Relaxed structures: LaNi2

Biaxial strain was applied to LaNi2 in the (111) plane. Positive strain is tensile. The atoms and the rest of the lattice relaxed, so that the only stress is the imposed one.

LaNi2 (Fd-3m), +0.5% biaxial strain in the (111) plane, relaxed in PBE:
{"group": "R-3m", "cell": {"a": 5.241, "c": 12.708}, "sites": [["La", "6c", 0, 0, 0.1256], ["Ni", "3b", 0, 0, 0.5], ["Ni", "9e", 0, 0.5, 0]]}

LaNi2 (Fd-3m), +1% biaxial strain in the (111) plane, relaxed in PBE:
{"group": "R-3m", "cell": {"a": 5.267, "c": 12.644}, "sites": [["La", "6c", 0, 0, 0.1262], ["Ni", "3b", 0, 0, 0.5], ["Ni", "9e", 0, 0.5, 0]]}

LaNi2 (Fd-3m), +1.5% biaxial strain in the (111) plane, relaxed in PBE:
{"group": "R-3m", "cell": {"a": 5.294, "c": 12.582}, "sites": [["La", "6c", 0, 0, 0.1268], ["Ni", "3b", 0, 0, 0.5], ["Ni", "9e", 0, 0.5, 0]]}

LaNi2 (Fd-3m), +1.5% biaxial strain in the (111) plane, other dimensions held, relaxed in PBE:
{"group": "R-3m", "cell": {"a": 5.294, "c": 12.775}, "sites": [["La", "6c", 0, 0, 0.1259], ["Ni", "3b", 0, 0, 0.5], ["Ni", "9e", 0, 0.5, 0]]}
